Relaxed structures: Cm3CdO4

One point defect at a time was put into Cm3CdO4: Cd vacancy; Cm-on-Cd antisite. The perfect cell has 32 atoms. Its lattice was held, and the atoms relaxed.

Cm3CdO4 (R-3m), spin-polarized, relaxed in PBEsol:
{"group": "R-3m", "cell": {"a": 6.905, "c": 8.556}, "sites": [["Cd", "3a", 0, 0, 0], ["Cm", "9e", 0, 0.5, 0], ["O", "3b", 0, 0, 0.5], ["O", "9d", 0, 0.5, 0.5]]}

Cm3CdO4 (R-3m), spin-polarized, relaxed in PBEsol+U:
{"group": "R-3m", "cell": {"a": 6.935, "c": 8.707}, "sites": [["Cd", "3a", 0, 0, 0], ["Cm", "9e", 0, 0.5, 0], ["O", "3b", 0, 0, 0.5], ["O", "9d", 0, 0.5, 0.5]]}

A neutral Cd vacancy in Cm3CdO4 (R-3m), 32-atom cell, spin-polarized, relaxed in PBEsol:
{"group": "R-3m", "cell": {"a": 6.905, "c": 34.223}, "sites": [["Cd", "3b", 0, 0, 0.5], ["Cd", "6c", 0, 0, 0.2534], ["Cm", "9d", 0, 0.5, 0.5], ["Cm", "9e", 0, 0.5, 0], ["Cm", "18h", 0.0021, 0.5011, 0.7492], ["O", "6c", 0, 0, 0.1243], ["O", "6c", 0, 0, 0.3746], ["O", "18h", 0.007, 0.5035, 0.3752], ["O", "18h", 0.0268, 0.5134, 0.8796]]}

A neutral Cd vacancy in Cm3CdO4 (R-3m), 32-atom cell, spin-polarized, relaxed in PBEsol+U:
{"group": "R-3m", "cell": {"a": 6.935, "c": 34.828}, "sites": [["Cd", "3b", 0, 0, 0.5], ["Cd", "6c", 0, 0, 0.2536], ["Cm", "9d", 0, 0.5, 0.5], ["Cm", "9e", 0, 0.5, 0], ["Cm", "18h", 0.0018, 0.5009, 0.7493], ["O", "6c", 0, 0, 0.1242], ["O", "6c", 0, 0, 0.3747], ["O", "18h", 0.0078, 0.5039, 0.3754], ["O", "18h", 0.0294, 0.5147, 0.8804]]}

A neutral Cm-on-Cd antisite in Cm3CdO4 (R-3m), 32-atom cell, spin-polarized, relaxed in PBEsol:
{"group": "R-3m", "cell": {"a": 6.905, "c": 34.223}, "sites": [["Cd", "3b", 0, 0, 0.5], ["Cd", "6c", 0, 0, 0.2506], ["Cm", "3a", 0, 0, 0], ["Cm", "9d", 0, 0.5, 0.5], ["Cm", "9e", 0, 0.5, 0], ["Cm", "18h", 0.0015, 0.5008, 0.2495], ["O", "6c", 0, 0, 0.1256], ["O", "6c", 0, 0, 0.3754], ["O", "18h", 0.0219, 0.511, 0.1283], ["O", "18h", 0.0252, 0.5126, 0.6281]]}

A neutral Cm-on-Cd antisite in Cm3CdO4 (R-3m), 32-atom cell, spin-polarized, relaxed in PBEsol+U:
{"group": "R-3m", "cell": {"a": 6.935, "c": 34.828}, "sites": [["Cd", "3b", 0, 0, 0.5], ["Cd", "6c", 0, 0, 0.2498], ["Cm", "3a", 0, 0, 0], ["Cm", "9d", 0, 0.5, 0.5], ["Cm", "9e", 0, 0.5, 0], ["Cm", "18h", 0.0021, 0.501, 0.2493], ["O", "6c", 0, 0, 0.1257], ["O", "6c", 0, 0, 0.3753], ["O", "18h", 0.0228, 0.5114, 0.6282], ["O", "18h", 0.0253, 0.5126, 0.1287]]}
